Relaxed structures: MoC

In MoC, every Mo atom was replaced by Ta or W. Each began in the structure of MoC, and the atoms and the lattice relaxed within its symmetry.

MoC (P-6m2), relaxed in BLYP (SIESTA):
{"group": "P-6m2", "cell": {"a": 2.964, "c": 2.859}, "sites": [["C", "1b", 0, 0, 0.5], ["Mo", "1e", "2/3", "1/3", 0]]}

TaC (P-6m2), relaxed in PBE (GPAW):
{"group": "P-6m2", "cell": {"a": 3.053, "c": 2.878}, "sites": [["C", "1b", 0, 0, 0.5], ["Ta", "1e", "2/3", "1/3", 0]]}

TaC (P-6m2), relaxed in BLYP (SIESTA):
{"group": "P-6m2", "cell": {"a": 3.094, "c": 2.902}, "sites": [["C", "1b", 0, 0, 0.5], ["Ta", "1e", "2/3", "1/3", 0]]}

TaC (P-6m2), held on the lattice of MoC, relaxed in PBE (GPAW):
{"group": "P-6m2", "cell": {"a": 2.912, "c": 2.824}, "sites": [["C", "1b", 0, 0, 0.5], ["Ta", "1e", "2/3", "1/3", 0]]}

TaC (P-6m2), held on the lattice of MoC, relaxed in LDA (our DFT code):
{"group": "P-6m2", "cell": {"a": 2.876, "c": 2.793}, "sites": [["C", "1b", 0, 0, 0.5], ["Ta", "1e", "2/3", "1/3", 0]]}

TaC (P-6m2), held on the lattice of MoC, relaxed in r2SCAN (our DFT code):
{"group": "P-6m2", "cell": {"a": 2.91, "c": 2.818}, "sites": [["C", "1b", 0, 0, 0.5], ["Ta", "1e", "2/3", "1/3", 0]]}

TaC (P-6m2), held on the lattice of MoC, relaxed in BLYP (SIESTA):
{"group": "P-6m2", "cell": {"a": 2.964, "c": 2.859}, "sites": [["C", "1b", 0, 0, 0.5], ["Ta", "1e", "2/3", "1/3", 0]]}
